Crystal record: ZnRuPd6 (P4/mmm)

ZnRuPd6 was derived from MgFePd6 (P4/mmm) by replacing Mg by Zn, then replacing Fe by Ru.

Method
Structure relaxed by r2SCAN in the program VASP. Relaxed separately: PBEsol (VASP), the machine-learned potential MACE-MPA-0 and optPBE-vdW (VASP).

Computing times, on virtual CPUs of a shared AMD EPYC server
Method | k-points | One run
r2SCAN (VASP) | 10×10×5 | not given
r2SCAN (GPAW) | 10×10×5 | 16 min on 8 CPUs
PBEsol (VASP) | 10×10×5 | not given
optPBE-vdW (VASP) | 10×10×5 | not given
MACE-MPA-0 | n/a | under 1 s on 1 CPU
PBEsol+DMFT (w2dynamics) | 10×10×6 | not given
One run is the wall time to compute the 8-atom cell from scratch, at fixed geometry with those k-points, plus any analysis of its bands, orbitals and charges, which differs between methods. DMFT's k-points and times are for primitive cells, which can have fewer atoms, and one run covers its bands and all the iterations of its loop.

optPBE-vdW is a nonlocal van der Waals functional whose exchange was fitted to molecular dimers. The density of states is a broadened average over interpolated bands, and can be 20% or more from the value at the Fermi level itself. Bulk ZnRuPd6 was computed with parallel spins. At its relaxed geometry under PBEsol, one antiparallel start ends within 15 meV per magnetic atom, so the true order is left open. A review of the runs doubts the density of states, spin moment per atom, formation energy and volume per atom from r2SCAN (VASP), as the run may have ended in a false, metastable or unconverged electronic or spin state.

Structure
The crystal is tetragonal (P4/mmm). Its primitive cell in fractional coordinates:
a, b, c = 3.874, 3.874, 7.78 Å; α, β, γ = 90°, 90°, 90°
Zn 0 0 0
Ru 0 0 0.5
Pd 0.5 0.5 0
Pd 0.5 0.5 0.5
Pd 0 0.5 0.2531
Pd 0 0.5 0.7469
Pd 0.5 0 0.2531
Pd 0.5 0 0.7469

Stability
At 0 K, MACE-MPA-0 finds no imaginary vibration in a supercell of 32 atoms.

Properties
Property | r2SCAN | PBEsol | MACE-MPA-0 | optPBE-vdW
Formation energy (eV/atom) | −0.070 | −0.073 | −0.082 | n/a
Spin moment per atom (μB) | 0.00 | 0.20 | n/a | 0.35
Volume per atom (Å³) | 14.59 | 14.25 | 15.04 | n/a
Bulk modulus (GPa) | n/a | n/a | 162 | n/a
Density of states at E_F (states/eV per atom) | 1.18 | 1.24 | n/a | 1.12

It has no band gap in r2SCAN, and the states at the Fermi level are mainly Pd d and Ru d. In GPAW, r2SCAN converged to another spin state. Dynamical mean-field theory (PBEsol+DMFT in w2dynamics; U = 5.1 eV and J = 0.7 eV on Pd d; U = 4.7 eV and J = 0.62 eV on Ru d) describes the paramagnet at 600 K. Such results depend on U and J. The paramagnet is a metal whose quasiparticles are damped, so its mass enhancement is rough. It has a mass enhancement of 1.7 and unscreened d moments of up to 1.2 μB.